Relaxed structures: TaAu4

In TaAu4, a fraction x of the Ta atoms was replaced by Zr. Every composition used one cell of 10 atoms with 2 of these sites, and the atoms and the lattice relaxed.

TaAu4 (started in I4/mmm), relaxed in PBEsol (our DFT code) (doubtful: it relaxed to a cell whose proportions differ from the given one's by over 8%):
{"group": "Fmmm", "cell": {"a": 4.124, "b": 4.128, "c": 19.996}, "sites": [["Au", "8i", 0, 0, 0.1997], ["Au", "8i", 0, 0, 0.403], ["Ta", "4a", 0, 0, 0]]}

TaAu4 (started in I4/mmm), relaxed in rev-vdW-DF2 (VASP):
{"group": "Fmmm", "cell": {"a": 4.161, "b": 4.162, "c": 20.178}, "sites": [["Au", "8i", 0, 0, 0.1994], ["Au", "8i", 0, 0, 0.4035], ["Ta", "4a", 0, 0, 0]]}

TaAu4 (started in I4/mmm), relaxed in SCAN+rVV10 (VASP):
{"group": "Fmmm", "cell": {"a": 4.12, "b": 4.123, "c": 19.892}, "sites": [["Au", "8i", 0, 0, 0.1995], ["Au", "8i", 0, 0, 0.4035], ["Ta", "4a", 0, 0, 0]]}

TaAu4 (started in I4/mmm), relaxed in r2SCAN+D3(BJ)-ATM (our DFT code):
{"group": "Fmmm", "cell": {"a": 4.144, "b": 4.145, "c": 20.191}, "sites": [["Au", "8i", 0, 0, 0.1995], ["Au", "8i", 0, 0, 0.4034], ["Ta", "4a", 0, 0, 0]]}

TaAu4 (started in I4/mmm), relaxed in HSE06 (our DFT code):
{"group": "Fmmm", "cell": {"a": 4.148, "b": 4.15, "c": 20.3}, "sites": [["Au", "8i", 0, 0, 0.1994], ["Au", "8i", 0, 0, 0.4033], ["Ta", "4a", 0, 0, 0]]}

TaAu4 (I4/mmm), relaxed in HSEsol (our DFT code):
{"group": "I4/mmm", "cell": {"a": 2.907, "c": 20.052}, "sites": [["Au", "4e", 0, 0, 0.1996], ["Au", "4e", 0, 0, 0.4027], ["Ta", "2a", 0, 0, 0]]}

TaAu4 (I4/mmm), relaxed in LDA (SIESTA):
{"group": "I4/mmm", "cell": {"a": 2.888, "c": 19.886}, "sites": [["Au", "4e", 0, 0, 0.1995], ["Au", "4e", 0, 0, 0.4026], ["Ta", "2a", 0, 0, 0]]}

ZrTaAu8 (Cmmm), relaxed in rev-vdW-DF2 (VASP):
{"group": "Cmmm", "cell": {"a": 4.274, "b": 19.607, "c": 4.273}, "sites": [["Au", "4i", 0, 0.2008, 0], ["Au", "4i", 0, 0.4014, 0], ["Au", "4j", 0, 0.0987, 0.5], ["Au", "4j", 0, 0.3, 0.5], ["Ta", "2c", 0, 0.5, 0.5], ["Zr", "2a", 0, 0, 0]]}

ZrTaAu8 (Cmmm), relaxed in SCAN+rVV10 (VASP):
{"group": "Cmmm", "cell": {"a": 4.262, "b": 19.145, "c": 4.259}, "sites": [["Au", "4i", 0, 0.2012, 0], ["Au", "4i", 0, 0.4009, 0], ["Au", "4j", 0, 0.0993, 0.5], ["Au", "4j", 0, 0.3, 0.5], ["Ta", "2c", 0, 0.5, 0.5], ["Zr", "2a", 0, 0, 0]]}

ZrTaAu8 (Cmmm), relaxed in r2SCAN+D3(BJ)-ATM (our DFT code):
{"group": "Cmmm", "cell": {"a": 4.264, "b": 19.591, "c": 4.262}, "sites": [["Au", "4i", 0, 0.201, 0], ["Au", "4i", 0, 0.4012, 0], ["Au", "4j", 0, 0.099, 0.5], ["Au", "4j", 0, 0.3, 0.5], ["Ta", "2c", 0, 0.5, 0.5], ["Zr", "2a", 0, 0, 0]]}

ZrTaAu8 (Cmmm), relaxed in HSE06 (our DFT code):
{"group": "Cmmm", "cell": {"a": 4.26, "b": 19.782, "c": 4.257}, "sites": [["Au", "4i", 0, 0.2009, 0], ["Au", "4i", 0, 0.4012, 0], ["Au", "4j", 0, 0.099, 0.5], ["Au", "4j", 0, 0.3001, 0.5], ["Ta", "2c", 0, 0.5, 0.5], ["Zr", "2a", 0, 0, 0]]}

ZrTaAu8 (Cmmm), relaxed in HSEsol (our DFT code):
{"group": "Cmmm", "cell": {"a": 4.215, "b": 19.579, "c": 4.212}, "sites": [["Au", "4i", 0, 0.2011, 0], ["Au", "4i", 0, 0.4006, 0], ["Au", "4j", 0, 0.0996, 0.5], ["Au", "4j", 0, 0.2998, 0.5], ["Ta", "2c", 0, 0.5, 0.5], ["Zr", "2a", 0, 0, 0]]}

ZrAu4 (I4/mmm), relaxed in r2SCAN (our DFT code) (doubtful: a reported test of magnetic order or of stability may not show what is said of it):
{"group": "I4/mmm", "cell": {"a": 3.578, "c": 14.4}, "sites": [["Au", "4e", 0, 0, 0.1994], ["Au", "4e", 0, 0, 0.3995], ["Zr", "2a", 0, 0, 0]]}

ZrAu4 (I4/mmm), relaxed in PBEsol (our DFT code) (doubtful: a reported test of magnetic order or of stability may not show what is said of it):
{"group": "I4/mmm", "cell": {"a": 3.539, "c": 14.304}, "sites": [["Au", "4e", 0, 0, 0.1996], ["Au", "4e", 0, 0, 0.3992], ["Zr", "2a", 0, 0, 0]]}

ZrAu4 (I4/mmm), relaxed in r2SCAN+D3(BJ)-ATM (our DFT code) (doubtful: a reported test of magnetic order or of stability may not show what is said of it):
{"group": "I4/mmm", "cell": {"a": 3.565, "c": 14.384}, "sites": [["Au", "4e", 0, 0, 0.1995], ["Au", "4e", 0, 0, 0.3994], ["Zr", "2a", 0, 0, 0]]}

ZrAu4 (I4/mmm), relaxed in HSEsol (our DFT code) (doubtful: a reported test of magnetic order or of stability may not show what is said of it):
{"group": "I4/mmm", "cell": {"a": 3.533, "c": 14.286}, "sites": [["Au", "4e", 0, 0, 0.1994], ["Au", "4e", 0, 0, 0.3996], ["Zr", "2a", 0, 0, 0]]}
